Orthorhombic HfNb3N4 from first principles

This crystal was built from HfZr3N4 (Pmmm; itself made from ZrN by substitution) by replacing Zr by Nb.

The geometry is from r2SCAN (VASP, 520 eV cutoff) under symmetry constraints. Values from PBEsol (VASP), the machine-learned potential PET-OMAD-S and LDA (Quantum ESPRESSO) follow a separate relaxation.

Computing times, on virtual CPUs of a shared Intel Xeon server
Method | k-points | One run
r2SCAN (VASP) | 11×8×6 | not given
PBEsol (VASP) | 11×8×6 | not given
LDA (Quantum ESPRESSO) | 11×8×6 | 2.8 min on 8 CPUs
PET-OMAD-S | n/a | under 1 s on 1 CPU
One run is the wall time to compute the 8-atom cell from scratch, at fixed geometry with those k-points, plus any analysis of its bands, orbitals and charges, which differs between methods.

A machine-learned potential finds that this structure, once disturbed, distorts and gains at least 49 meV per atom. The density of states is a broadened average over interpolated bands, and can be 20% or more from the value at the Fermi level itself.

data_HfNb3N4
_symmetry_space_group_name_H-M 'Pmmm'
_symmetry_Int_Tables_number 47
_cell_length_a 3.119
_cell_length_b 4.433
_cell_length_c 6.322
_cell_angle_alpha 90
_cell_angle_beta 90
_cell_angle_gamma 90
loop_
_atom_site_label
_atom_site_fract_x
_atom_site_fract_y
_atom_site_fract_z
N1 0 0 0
N2 0.5 0.5 0.2463
N3 0 0 0.5
Nb1 0.5 0 0.2535
Nb2 0 0.5 0.5
Hf1 0 0.5 0

Property | r2SCAN | PBEsol | PET-OMAD-S | LDA
Formation energy (eV/atom) | −1.374 | −1.411 | −1.372 | −1.616
Volume per atom (Å³) | 10.93 | 10.70 | 10.71 | 10.53
Bulk modulus (GPa) | n/a | 322 | 276 | n/a
Density of states at E_F (states/eV per atom) | 0.44 | 0.44 | n/a | 0.44
Shear modulus (GPa) | n/a | 152 | 147 | n/a
Debye temperature from elasticity (K) | n/a | 589 | 577 | n/a

It has no band gap in r2SCAN, and the states at the Fermi level are mainly Nb d.

At 0 K, PBEsol finds it unstable, with imaginary vibration at the zone centre (down to 198i cm⁻¹).